Ag2PdHg2Cl8 (C2/m)

This crystal was modelled from Tl2PdHg2Cl8 (C2/m) by replacing Tl by Ag.

How was it computed?
The geometry is from r2SCAN+rVV10 (our DFT code, 500 eV cutoff) under symmetry constraints. Single-point runs followed with the hybrid HSE06 (our DFT code).

Computing times, on virtual CPUs of a shared AMD EPYC server
Method | k-points | One run
r2SCAN+rVV10 (our DFT code) | 5×5×3 | 95 s on 2 CPUs
r2SCAN+rVV10 (VASP) | 5×5×3 | not given
rMS-RPBEl (VASP) | 5×5×3 | not given
r2SCAN (our DFT code) | 5×5×3 | 73 s on 1 CPU
DD-r2SCANH (our DFT code) | 3×3×2 | 89 s on 2 CPUs
HSE06 (our DFT code) | 3×3×2 | 76 s on 2 CPUs
One run is the wall time to compute the 13-atom cell from scratch, at fixed geometry with those k-points, plus any analysis of its bands, orbitals and charges, which differs between methods. One run of DD-r2SCANH (our DFT code) leaves out the run for its permittivity. Semilocal runs correct the energies, forces and stresses of HSE06 (our DFT code) for a coarse k-mesh, and a single run's time leaves them out.

An atom moved by 1.9 Å as the cell relaxed, so its bonds may not be those that it was built with. The cell's proportions changed by 79% as it relaxed. Spin-orbit coupling is left out of the properties listed below, though the crystal holds Hg. The HSE06 k-mesh is coarse, which can put its gap about 0.05 eV off.

What does the calculation predict?
Band gap (eV): r2SCAN+rVV10 gives 1.03, HSE06 gives 2.23
Formation energy (eV/atom): r2SCAN+rVV10 gives −0.727
Volume per atom (Å³): r2SCAN+rVV10 gives 24.96
Harmonic-mean electron mass (m_e): r2SCAN+rVV10 gives 1.648, HSE06 gives 1.542

In r2SCAN+rVV10 the gap is indirect; the valence edge is mainly Cl p and Ag d; the conduction edge is mainly Cl p and Pd d. The hybrid DD-r2SCANH in our DFT code disagrees on the band gap, giving 3.19 eV.

What is known of its stability?
At 0 K, rVV10 in our DFT code finds a vibration that is very soft or unstable.

Where are the atoms?
The crystal is monoclinic (C2/m). Its primitive cell in fractional coordinates:
a, b, c = 5.352, 5.352, 11.426 Å; α, β, γ = 93.91°, 93.91°, 84.81°
Cl 0.1645 0.1645 0.6303
Cl 0.8355 0.8355 0.3697
Cl 0.4175 0.4175 0.3497
Cl 0.5825 0.5825 0.6503
Cl 0.8945 0.3489 0.1234
Cl 0.1055 0.6511 0.8766
Cl 0.6511 0.1055 0.8766
Cl 0.3489 0.8945 0.1234
Pd 0 0 0
Hg 0.1268 0.1268 0.3608
Hg 0.8732 0.8732 0.6392
Ag 0.3982 0.3982 0.1019
Ag 0.6018 0.6018 0.8981